Magnetic moments of DyFe10Si2 (Immm)

The starting structure is Materials Project mp-1225375.

VASP relaxed the atoms and the lattice in PBE, with PBE PAW potentials (Si, Fe_pv, Dy_3), a 520 eV cutoff, Gaussian smearing of 0.1 eV and 6×6×6 k-points along the computed cell's own vectors. The spins are collinear and spin–orbit coupling is left out, so no moment has an orbital part. An atom's moment is the part within a sphere round it, so the atoms' moments needn't add up to the cell's. In a test, such moments on V to Ni lay typically 0.2 to 0.4 μB from measured ordered moments. In a test, a search of spin orders like the one below ended with antiparallel spins for three in four known antiferromagnets, and with parallel ones for seven in eight ferromagnets.

Computing times, on virtual CPUs of a shared server
Method | k-points | Work | Runs | Total CPU time
PBE (VASP) | 6×6×6 | 1 cell of 13 atoms, relaxed | 7 | 25 h
A total includes any relaxation, mostly from another method's geometry, and further runs for band edges, spin states, other properties or references, whose cells and meshes can differ.

The 4f electrons of Dy are frozen in the core, as in Dy³⁺, so no computed moment includes theirs. By Hund's rules the free ion has 10 μB, from spin and orbit together, and a crystal's field can lower that. The PBE formation energy is against the pure elements, each relaxed by the same method, and has no fitted corrections. In a test on known compounds, such values lay typically 0.05 eV per atom from measured enthalpies, and over 0.18 in one case of ten. It doesn't show whether the crystal is stable against other compounds.

The crystal is orthorhombic, Immm (No. 71), with a = 4.731 Å, b = 8.292 Å, c = 8.343 Å. These and the sites are of the conventional cell, and the computed one has 13 atoms.

Element | Site | Position | Spin moment in PBE, without the 4f electrons of Dy (μB)
Si | 4j | 1/2, 0, 0.2351 | −0.09
Fe | 4i | 0, 0, 0.3613 | 2.33
Fe | 4g | 0, 0.3549, 0 | 2.36
Fe | 4h | 1/2, 0.2103, 0 | 2.16
Fe | 8k | 1/4, 1/4, 1/4 | 1.84
Dy | 2a | 0, 0, 0 | −0.35

Net spin moment of the 13-atom cell, without the 4f electrons of Dy: PBE gives 20.12 μB
Formation energy: PBE gives −0.249 eV/atom
Volume: PBE gives 12.59 Å³ per atom

In PBE the state given has antiparallel spins that don't cancel, and no gap or one of under 0.1 eV. Its spins started with sizes of 3 μB on Fe. The crystal was first relaxed from a start with parallel spins, and two other patterns of signs were then tried at that geometry. The first state is the one given. The nearest other had antiparallel spins that cancel, and lay 37 meV per atom of Fe above it. An order that wasn't tried may lie lower. The relaxation kept the symmetry of the atoms and their starting spins. Any distortions of under 0.02 Å were then averaged out.